Crystal record: Ag4NpO5 (I4/m)

This crystal was modelled from Li4NpO5 (I4/m) by replacing Li by Ag.

Our DFT code relaxed the cell in PBEsol, with our DFT code's soft PAW datasets, plane waves to 420 eV, Gaussian smearing of 0.1 eV. That geometry also served for the hybrid HSE06 (our DFT code).

Computing times, on virtual CPUs of a shared AMD EPYC server
Method | k-points | One run
PBEsol (our DFT code) | 8×8×8 | 57 s on 1 CPU
r2SCAN (our DFT code) | 8×8×8 | 65 s on 1 CPU
HSE06 (our DFT code) | 8×8×8 | 3.1 min on 16 CPUs
One run is the wall time to compute the 10-atom cell from scratch, at fixed geometry with those k-points, plus any analysis of its bands, orbitals and charges, which differs between methods.

The cell's proportions changed by 35% as it relaxed. A machine-learned potential finds that this structure, once disturbed, distorts and gains at least 15 meV per atom. Spin-orbit coupling is strong in a 5f shell, and a method leaves it out unless its name or settings say otherwise. Spin-orbit coupling splits 5f bands by about 1 eV, so the gaps, masses and densities of states of a method without it are rough. PBEsol: Without a Hubbard U, the 5f levels lie too near the Fermi level, and PBEsol's volumes for magnetic 5f compounds are typically 4 to 5% below the measured ones. HSE06: A partly filled 5f shell can settle in one of several states, which need not be the lowest, nor the same in every cell. HSE06 tends to make a metal's bands too wide and its moments too large, so a GGA is often nearer to measurement. The density of states is a broadened average over interpolated bands, and can be 20% or more from the value at the Fermi level itself.

The crystal is tetragonal (I4/m). Its primitive cell in POSCAR format:
Ag4NpO5
1.0
-4.1621 4.1621 2.0389
4.1621 -4.1621 2.0389
4.1621 4.1621 -2.0389
Ag O Np
4 5 1
Direct
0.4055 0.858 0.2634
0.142 0.4055 0.5475
0.858 0.5945 0.4525
0.5945 0.142 0.7366
0.5 0.5 0
0.2029 0.1268 0.3297
0.1268 0.7971 0.9239
0.7971 0.8732 0.6703
0.8732 0.2029 0.0761
0 0 0

Method | Formation energy (eV/atom) | Volume per atom (Å³) | Bulk modulus (GPa) | Density of states at E_F (states/eV per atom)
PBEsol | −1.062 | 14.13 | 92 | 0.23
HSE06 | n/a | n/a | n/a | 0.07

It has no band gap in PBEsol. It has none in HSE06 either. The machine-learned potential SevenNet-0 disagrees on the bulk modulus, giving 59 GPa. BEEF-vdW in the program VASP disagrees on the volume per atom, giving 15.50 Å³.

At 0 K, PBEsol finds no imaginary vibration at the zone centre.